Cubic TiRuRhZn from first principles

This crystal was modelled from TiRuIrZn (F-43m) by replacing Ir by Rh.

We optimised the atoms and lattice with plane-wave r2SCAN in our DFT code, keeping the symmetry. For comparison we relaxed it with the hybrid HSE06 (our DFT code).

Computing times, on virtual CPUs of a shared AMD EPYC server
Method | k-points | One run
r2SCAN (our DFT code) | 12×12×12 | 34 s on 1 CPU
TPSS (VASP) | 12×12×12 | not given
MS0 (VASP) | 12×12×12 | not given
HSE06 (our DFT code) | 10×10×10 | 26 s on 6 CPUs
RPA@r2SCAN (VASP) | n/a | not given
One run is the wall time to compute the 4-atom cell from scratch, at fixed geometry with those k-points, plus any analysis of its bands, orbitals and charges, which differs between methods. The RPA's time for a cell covers about twenty starts of its program, on the primitive cell and several k-meshes, which count as one run.

The plasma energy is the unscreened one, from the bands' slopes on the Fermi surface, which was sampled on a fine grid of its own, and not on the k-mesh. It is not the plasmon's energy, which is shifted by transitions between bands. Among metals that have been measured, Drude fits to optical data mostly come within 10% of such values for simple and noble metals. They are up to about 40% lower for transition metals and their compounds, and lower still for strongly correlated ones. The resistivity is only the part that phonons cause in a perfect, ordered crystal, by the Boltzmann equation with harmonic phonons and no thermal expansion. In tests, half of 74 compounds measured 1.1 to 2 times r2SCAN's value, or 1.2 to 2.1 times PBEsol's, in part from their defects. A quarter measured more, carbides often several times as much, and a few about a third less than was computed. HSE06 tends to make a metal's bands too wide and its moments too large, so a GGA is often nearer to measurement.

data_TiRuRhZn
_symmetry_space_group_name_H-M 'F-43m'
_symmetry_Int_Tables_number 216
_cell_length_a 6.051
_cell_length_b 6.051
_cell_length_c 6.051
_cell_angle_alpha 90
_cell_angle_beta 90
_cell_angle_gamma 90
loop_
_atom_site_label
_atom_site_fract_x
_atom_site_fract_y
_atom_site_fract_z
Ti1 0 0 0
Zn1 0 0 0.5
Ru1 0.25 0.25 0.25
Rh1 0.25 0.25 0.75

Property | r2SCAN | HSE06
Formation energy (eV/atom) | −0.626 | −0.744
Volume per atom (Å³) | 13.84 | 13.79
Resistivity from phonons at 300 K (mean over directions), in μΩ cm | 23.6 | n/a
Drude plasma energy (mean over directions), in eV | 4.83 | n/a

It has no band gap in r2SCAN. It has none in HSE06 either.

At 0 K, r2SCAN finds no imaginary vibration in a supercell of 256 atoms. The RPA's numerical error is about 5 meV per atom in a crystal with a clear gap and 15 in one without, or at times three times that, so it doesn't resolve smaller differences. In RPA@r2SCAN (VASP), at the r2SCAN geometry, this crystal's formation energy from the elements is −0.570 eV/atom.